Relaxed structures: NbTe4

In NbTe4, a fraction x of the Nb atoms was replaced by Ta. Every composition used one cell of 10 atoms with 2 of these sites, and the atoms and the lattice relaxed.

NbTe4 (P4/mcc), relaxed in PBEsol (GPAW):
{"group": "P4/mcc", "cell": {"a": 6.466, "c": 6.774}, "sites": [["Nb", "2a", 0, 0, 0.25], ["Te", "8m", 0.1457, 0.3258, 0.5]]}

NbTe4 (P4/mcc), relaxed in LDA (SIESTA):
{"group": "P4/mcc", "cell": {"a": 6.47, "c": 6.709}, "sites": [["Nb", "2a", 0, 0, 0.25], ["Te", "8m", 0.1493, 0.3269, 0.5]]}

TaNbTe8 (P422), relaxed in PBEsol (GPAW):
{"group": "P422", "cell": {"a": 6.476, "c": 6.772}, "sites": [["Nb", "1b", 0, 0, 0.5], ["Ta", "1a", 0, 0, 0], ["Te", "8p", 0.1453, 0.3253, 0.2502]]}

TaNbTe8 (P422), relaxed in LDA (SIESTA):
{"group": "P422", "cell": {"a": 6.476, "c": 6.703}, "sites": [["Nb", "1b", 0, 0, 0.5], ["Ta", "1a", 0, 0, 0], ["Te", "8p", 0.1489, 0.3263, 0.2496]]}

TaTe4 (P4/mcc), relaxed in LDA (SIESTA):
{"group": "P4/mcc", "cell": {"a": 6.48, "c": 6.691}, "sites": [["Ta", "2a", 0, 0, 0.25], ["Te", "8m", 0.1487, 0.326, 0.5]]}
